Relaxed structures: TaRh3

In TaRh3, every Ta atom was replaced by Sc or Sb. Each began in the structure of TaRh3, and the atoms and the lattice relaxed within its symmetry.

TaRh3 (Pm-3m), relaxed in PBEsol (GPAW):
{"group": "Pm-3m", "cell": {"a": 3.856}, "sites": [["Rh", "3c", 0, 0.5, 0.5], ["Ta", "1a", 0, 0, 0]]}

TaRh3 (Pm-3m), relaxed in BEEF-vdW (VASP):
{"group": "Pm-3m", "cell": {"a": 3.906}, "sites": [["Rh", "3c", 0, 0.5, 0.5], ["Ta", "1a", 0, 0, 0]]}

TaRh3 (Pm-3m), relaxed in rVV10 (VASP):
{"group": "Pm-3m", "cell": {"a": 3.928}, "sites": [["Rh", "3c", 0, 0.5, 0.5], ["Ta", "1a", 0, 0, 0]]}

ScRh3 (Pm-3m), relaxed in PBEsol (GPAW):
{"group": "Pm-3m", "cell": {"a": 3.88}, "sites": [["Rh", "3c", 0, 0.5, 0.5], ["Sc", "1a", 0, 0, 0]]}

ScRh3 (Pm-3m), relaxed in BEEF-vdW (VASP):
{"group": "Pm-3m", "cell": {"a": 3.944}, "sites": [["Rh", "3c", 0, 0.5, 0.5], ["Sc", "1a", 0, 0, 0]]}

ScRh3 (Pm-3m), relaxed in rVV10 (VASP):
{"group": "Pm-3m", "cell": {"a": 3.959}, "sites": [["Rh", "3c", 0, 0.5, 0.5], ["Sc", "1a", 0, 0, 0]]}

ScRh3 (Pm-3m), relaxed in sX-LDA (VASP):
{"group": "Pm-3m", "cell": {"a": 3.853}, "sites": [["Rh", "3c", 0, 0.5, 0.5], ["Sc", "1a", 0, 0, 0]]}

SbRh3 (Pm-3m), relaxed in BEEF-vdW (VASP):
{"group": "Pm-3m", "cell": {"a": 3.973}, "sites": [["Rh", "3c", 0, 0.5, 0.5], ["Sb", "1a", 0, 0, 0]]}

SbRh3 (Pm-3m), relaxed in rVV10 (VASP):
{"group": "Pm-3m", "cell": {"a": 3.999}, "sites": [["Rh", "3c", 0, 0.5, 0.5], ["Sb", "1a", 0, 0, 0]]}

SbRh3 (Pm-3m), relaxed in r2SCAN+SOC (VASP):
{"group": "Pm-3m", "cell": {"a": 3.929}, "sites": [["Rh", "3c", 0, 0.5, 0.5], ["Sb", "1a", 0, 0, 0]]}

SbRh3 (Pm-3m), relaxed in sX-LDA (VASP):
{"group": "Pm-3m", "cell": {"a": 3.862}, "sites": [["Rh", "3c", 0, 0.5, 0.5], ["Sb", "1a", 0, 0, 0]]}

ScRh3 (Pm-3m), held on the lattice of TaRh3, relaxed in r2SCAN (our DFT code):
{"group": "Pm-3m", "cell": {"a": 3.864}, "sites": [["Rh", "3c", 0, 0.5, 0.5], ["Sc", "1a", 0, 0, 0]]}

ScRh3 (Pm-3m), held on the lattice of TaRh3, relaxed in PBEsol (GPAW):
{"group": "Pm-3m", "cell": {"a": 3.856}, "sites": [["Rh", "3c", 0, 0.5, 0.5], ["Sc", "1a", 0, 0, 0]]}

ScRh3 (Pm-3m), held on the lattice of TaRh3, relaxed in BEEF-vdW (VASP):
{"group": "Pm-3m", "cell": {"a": 3.906}, "sites": [["Rh", "3c", 0, 0.5, 0.5], ["Sc", "1a", 0, 0, 0]]}

ScRh3 (Pm-3m), held on the lattice of TaRh3, relaxed in rVV10 (VASP):
{"group": "Pm-3m", "cell": {"a": 3.928}, "sites": [["Rh", "3c", 0, 0.5, 0.5], ["Sc", "1a", 0, 0, 0]]}

ScRh3 (Pm-3m), held on the lattice of TaRh3, relaxed in r2SCAN+SOC (VASP):
{"group": "Pm-3m", "cell": {"a": 3.87}, "sites": [["Rh", "3c", 0, 0.5, 0.5], ["Sc", "1a", 0, 0, 0]]}

ScRh3 (Pm-3m), held on the lattice of TaRh3, relaxed in HSE06 (our DFT code):
{"group": "Pm-3m", "cell": {"a": 3.848}, "sites": [["Rh", "3c", 0, 0.5, 0.5], ["Sc", "1a", 0, 0, 0]]}

ScRh3 (Pm-3m), held on the lattice of TaRh3, relaxed in sX-LDA (VASP):
{"group": "Pm-3m", "cell": {"a": 3.813}, "sites": [["Rh", "3c", 0, 0.5, 0.5], ["Sc", "1a", 0, 0, 0]]}
